Computed properties of V4ZnCuC2 (P-6m2)

This crystal was derived from V4AuCuC2 (P-6m2) by replacing Au by Zn.

The geometry is from r2SCAN (our DFT code, 500 eV cutoff) under symmetry constraints. Values from PBEsol (our DFT code) follow a separate relaxation.

Computing times, on virtual CPUs of a shared AMD EPYC server
Method | k-points | One run
r2SCAN (our DFT code) | 14×14×3 | 40 s on 1 CPU
PBEsol (our DFT code) | 14×14×3 | 22 s on 1 CPU
SCAN (GPAW) | 14×14×3 | not given
HSE06 (our DFT code) | 11×11×3 | 42 s on 4 CPUs
HISS (our DFT code) | 11×11×3 | 41 s on 4 CPUs
One run is the wall time to compute the 8-atom cell from scratch, at fixed geometry with those k-points, plus any analysis of its bands, orbitals and charges, which differs between methods.

The formation energy's elemental references include diamond-cubic C. The resistivity is only the part that phonons cause in a perfect, ordered crystal, by the Boltzmann equation with harmonic phonons and no thermal expansion. In tests, half of 74 compounds measured 1.1 to 2 times r2SCAN's value, or 1.2 to 2.1 times PBEsol's, in part from their defects. A quarter measured more, carbides often several times as much, and a few about a third less than was computed. With a mean free path under about 3 nm a real metal's resistivity begins to saturate. That is left out, and may be why PBEsol puts titanium's and vanadium's about 25% high. Vanadium's is 60% high in r2SCAN, which makes its coupling too strong. The mean over directions is the inverse of the mean conductivity, and is near a polycrystal's value.

The crystal is hexagonal, P-6m2 (No. 187), with a = 2.876 Å, c = 12.914 Å. Its sites are C 2h (1/3, 2/3, 0.2472); V 2i (2/3, 1/3, 0.3322), 2g (0, 0, 0.1611); Cu 1e (2/3, 1/3, 0); Zn 1b (0, 0, 1/2).

Method | Formation energy (eV/atom) | Volume per atom (Å³) | Resistivity from phonons at 300 K (mean over directions), in μΩ cm | Bulk modulus (GPa)
r2SCAN | −0.373 | 11.56 | 77.8 | n/a
PBEsol | −0.348 | 11.37 | 50.4 | 183

It has no band gap in r2SCAN, and the states at the Fermi level are mainly V d. It has none in HSE06 or HISS either. SOGGA11 in the program VASP disagrees on the volume per atom, giving 12.38 Å³.

At 0 K, r2SCAN finds no imaginary vibration in a supercell of 400 atoms.